Relaxed structures: In2SeS

Sheets with different numbers of (0001) layers were taken from layered In2SeS, stacked as in the bulk. Each sheet stands free in vacuum, and its atoms and in-plane lattice relaxed.

In2SeS (R3m), relaxed in r2SCAN+D3(BJ):
{"group": "R3m", "cell": {"a": 3.948, "c": 49.645}, "sites": [["In", "3a", 0, 0, 0.4467], ["In", "3a", 0, 0, 0.5028], ["In", "3a", 0, 0, 0.9411], ["In", "3a", 0, 0, 0.9973], ["S", "3a", 0, 0, 0.192], ["S", "3a", 0, 0, 0.5852], ["Se", "3a", 0, 0, 0.0871], ["Se", "3a", 0, 0, 0.6902]]}

In2SeS (R3m), relaxed in rVV10:
{"group": "R3m", "cell": {"a": 4.033, "c": 49.221}, "sites": [["In", "3a", 0, 0, 0.0021], ["In", "3a", 0, 0, 0.0597], ["In", "3a", 0, 0, 0.4964], ["In", "3a", 0, 0, 0.554], ["S", "3a", 0, 0, 0.416], ["S", "3a", 0, 0, 0.8068], ["Se", "3a", 0, 0, 0.3084], ["Se", "3a", 0, 0, 0.9143]]}

In2SeS (R3m), relaxed in r2SCAN+D4:
{"group": "R3m", "cell": {"a": 3.954, "c": 49.953}, "sites": [["In", "3a", 0, 0, 0.4468], ["In", "3a", 0, 0, 0.5027], ["In", "3a", 0, 0, 0.9412], ["In", "3a", 0, 0, 0.9971], ["S", "3a", 0, 0, 0.1917], ["S", "3a", 0, 0, 0.5855], ["Se", "3a", 0, 0, 0.0874], ["Se", "3a", 0, 0, 0.6898]]}

A sheet of In2SeS (R3m), 1 layer, relaxed in r2SCAN+D3(BJ):
4
Lattice="3.94 0 0 -1.97 3.4122 0 0 0 18.2935" pbc="T T F"
Se 0 0 6.535
In 1.97 1.137 7.847
In 1.97 1.137 10.637
S 0 0 11.768

A sheet of In2SeS (R3m), 1 layer, relaxed in rVV10:
4
Lattice="4.0109 0 0 -2.0054 3.4735 0 0 0 18.2935" pbc="T T F"
Se 0 0 6.486
In 2.005 1.158 7.828
In 2.005 1.158 10.662
S 0 0 11.811

A sheet of In2SeS (R3m), 1 layer, relaxed in r2SCAN+D4:
4
Lattice="3.9441 0 0 -1.972 3.4157 0 0 0 18.2935" pbc="T T F"
Se 0 0 6.537
In 1.972 1.139 7.847
In 1.972 1.139 10.638
S 0 0 11.766

A sheet of In2SeS (R3m), 2 layers, relaxed in r2SCAN+D3(BJ):
8
Lattice="3.9457 0 0 -1.9728 3.417 0 0 0 26.4159" pbc="T T F"
Se 0 0 6.499
In 1.973 1.139 7.808
In 1.973 1.139 10.597
S 0 0 11.718
S 1.973 1.139 14.697
In 0 2.278 15.819
In 0 2.278 18.607
Se 1.973 1.139 19.916

A sheet of In2SeS (R3m), 2 layers, relaxed in rVV10:
8
Lattice="4.0227 0 0 -2.0113 3.4837 0 0 0 26.4159" pbc="T T F"
Se 0 0 6.482
In 2.011 1.161 7.816
In 2.011 1.161 10.651
S 0 0 11.788
S 2.011 1.161 14.627
In 0 2.322 15.764
In 0 2.322 18.599
Se 2.011 1.161 19.933

A sheet of In2SeS (R3m), 2 layers, relaxed in r2SCAN+D4:
8
Lattice="3.9505 0 0 -1.9753 3.4212 0 0 0 26.4159" pbc="T T F"
Se 0 0 6.478
In 1.975 1.14 7.784
In 1.975 1.14 10.575
S 0 0 11.695
S 1.975 1.14 14.72
In 0 2.281 15.84
In 0 2.281 18.631
Se 1.975 1.14 19.937

A sheet of In2SeS (R3m), 3 layers, relaxed in r2SCAN+D3(BJ):
12
Lattice="3.945 0 0 -1.9725 3.4164 0 0 0 34.7005" pbc="T T F"
Se 0 0 6.454
In 1.972 1.139 7.763
In 1.972 1.139 10.552
S 0 0 11.673
S 1.972 1.139 14.657
In 0 2.278 15.778
In 0 2.278 18.565
Se 1.972 1.139 19.872
Se 0 2.278 23.035
In 0 0 24.341
In 0 0 27.13
S 0 2.278 28.258

A sheet of In2SeS (R3m), 3 layers, relaxed in rVV10:
12
Lattice="4.0255 0 0 -2.0127 3.4861 0 0 0 34.7005" pbc="T T F"
Se 0 0 6.488
In 2.013 1.162 7.821
In 2.013 1.162 10.657
S 0 0 11.791
S 2.013 1.162 14.617
In 0 2.324 15.751
In 0 2.324 18.585
Se 2.013 1.162 19.92
Se 0 2.324 22.908
In 0 0 24.242
In 0 0 27.078
S 0 2.324 28.217

A sheet of In2SeS (R3m), 3 layers, relaxed in r2SCAN+D4:
12
Lattice="3.9517 0 0 -1.9758 3.4223 0 0 0 34.7005" pbc="T T F"
Se 0 0 6.43
In 1.976 1.141 7.736
In 1.976 1.141 10.527
S 0 0 11.645
S 1.976 1.141 14.657
In 0 2.282 15.774
In 0 2.282 18.564
Se 1.976 1.141 19.868
Se 0 2.282 23.064
In 0 0 24.368
In 0 0 27.159
S 0 2.282 28.283

A sheet of In2SeS (R3m), 4 layers, relaxed in r2SCAN+D3(BJ):
16
Lattice="3.9465 0 0 -1.9732 3.4178 0 0 0 42.8229" pbc="T T F"
Se 0 0 6.418
In 1.973 1.139 7.726
In 1.973 1.139 10.515
S 0 0 11.634
S 1.973 1.139 14.619
In 0 2.279 15.739
In 0 2.279 18.526
Se 1.973 1.139 19.832
Se 0 2.279 22.991
In 0 0 24.296
In 0 0 27.084
S 0 2.279 28.203
S 0 0 31.187
In 1.973 1.139 32.307
In 1.973 1.139 35.096
Se 0 0 36.404

A sheet of In2SeS (R3m), 4 layers, relaxed in rVV10:
16
Lattice="4.0293 0 0 -2.0147 3.4895 0 0 0 42.8229" pbc="T T F"
Se 0 0 6.507
In 2.015 1.163 7.839
In 2.015 1.163 10.675
S 0 0 11.808
S 2.015 1.163 14.629
In 0 2.326 15.759
In 0 2.326 18.593
Se 2.015 1.163 19.927
Se 0 2.326 22.898
In 0 0 24.228
In 0 0 27.061
S 0 2.326 28.191
S 0 0 31.015
In 2.015 1.163 32.148
In 2.015 1.163 34.983
Se 0 0 36.315

A sheet of In2SeS (R3m), 4 layers, relaxed in r2SCAN+D4:
16
Lattice="3.9532 0 0 -1.9766 3.4235 0 0 0 42.8229" pbc="T T F"
Se 0 0 6.377
In 1.977 1.141 7.682
In 1.977 1.141 10.473
S 0 0 11.59
S 1.977 1.141 14.605
In 0 2.282 15.722
In 0 2.282 18.512
Se 1.977 1.141 19.815
Se 0 2.282 23.007
In 0 0 24.309
In 0 0 27.099
S 0 2.282 28.216
S 0 0 31.232
In 1.977 1.141 32.35
In 1.977 1.141 35.14
Se 0 0 36.446
